Relaxed structures: BiSb3Se2Te4

In a sheet of BiSb3Se2Te4, every Sb atom was replaced by Sc, As or In. Each began in the structure of BiSb3Se2Te4, and the atoms and the in-plane lattice relaxed within its symmetry.

A sheet of BiSc3Se2Te4, relaxed in PBE:
10
Lattice="4.0867 0 0 0 7.1901 0 0 0 20.1202" pbc="T T F"
Te 2.043 1.47 6.528
Te 0 4.586 6.718
Bi 0 7.174 8.052
Sc 2.043 3.668 8.603
Se 0 2.475 10.152
Se 2.043 5.863 10.213
Sc 2.043 1.195 11.847
Sc 0 4.762 11.863
Te 2.043 3.533 13.444
Te 0 7.177 13.395

A sheet of BiAs3Se2Te4, relaxed in PBE:
10
Lattice="4.0681 0 0 0 7.081 0 0 0 19.8259" pbc="T T F"
Te 2.034 1.321 6.413
Te 0 4.562 6.502
As 2.034 3.471 8.111
Bi 0 0.001 8.277
Se 0 2.44 9.983
Se 2.034 5.845 10.09
As 2.034 1.19 11.645
As 0 4.724 11.757
Te 0 0.033 13.255
Te 2.034 3.516 13.304

A sheet of BiIn3Se2Te4, unstable to distortion according to a learned potential, relaxed in PBE:
10
Lattice="4.2534 0 0 0 7.4659 0 0 0 20.2183" pbc="T T F"
Te 0 5.156 6.469
Te 2.127 1.357 6.828
In 2.127 3.967 8.027
Bi 0 7.436 8.5
Se 2.127 5.676 10.072
Se 0 2.457 10.319
In 0 4.803 12.019
In 2.127 1.482 12.067
Te 0 7.389 13.29
Te 2.127 3.788 13.718

A sheet of BiAs3Se2Te4, held on the lattice of BiSb3Se2Te4, relaxed in PBE:
10
Lattice="4.257 0 0 0 7.3864 0 0 0 20.0899" pbc="T T F"
Te 2.129 1.369 6.577
Te 0 4.671 6.754
As 2.129 3.488 8.201
Bi 0 0.028 8.437
Se 0 2.398 10.105
Se 2.129 6.321 10.247
As 2.129 1.122 11.642
As 0 5.005 12.005
Te 0 0.025 13.303
Te 2.129 3.845 13.404
